Computed properties of InGa2NSb2 (I-4m2)

This crystal was modelled from InGa2PSb2 (I-4m2; itself made from GaSb by substitution) by replacing P by N.

Structure relaxed by PBEsol in the program VASP. Relaxed separately: the machine-learned potential PET-MAD-S 1.6.

Computing times, on virtual CPUs of a shared server
Method | k-points | One run
PBEsol (VASP) | 8×8×8 | 2.2 min on 1 CPU
PET-MAD-S 1.6 | n/a | under 1 s on 1 CPU
One run is the wall time to compute the 6-atom cell from scratch, at fixed geometry with those k-points, plus any analysis of its bands, orbitals and charges, which differs between methods.

A machine-learned potential finds that this structure, once disturbed, distorts and gains at least 158 meV per atom. The density of states is a broadened average over interpolated bands, and can be 20% or more from the value at the Fermi level itself.

Method | Formation energy (eV/atom) | Volume per atom (Å³) | Density of states at E_F (states/eV per atom)
PBEsol | 0.194 | 23.30 | 0.29
PET-MAD-S 1.6 | 0.137 | 23.54 | n/a

It has no band gap in PBEsol. With 11×11×11 k-points in place of 8×8×8, PBEsol gives a density of states at E_F of 0.33 states/eV per atom.

At 0 K, PET-MAD-S 1.6 finds almost no stiffness against one strain. In PBEsol it is unstable against its elements.

The crystal is tetragonal (I-4m2). Its primitive cell in POSCAR format:
InGa2NSb2
1.0
0 -3.9379 0
-3.9379 0 0
1.9689 -1.9689 -9.0149
N Ga In Sb
1 2 1 2
Direct
0.75 0.75 0.5
0.2962 0.7038 0.4077
0.7038 0.2962 0.5923
0 0 0
0.3928 0.1072 0.2144
0.1072 0.3928 0.7856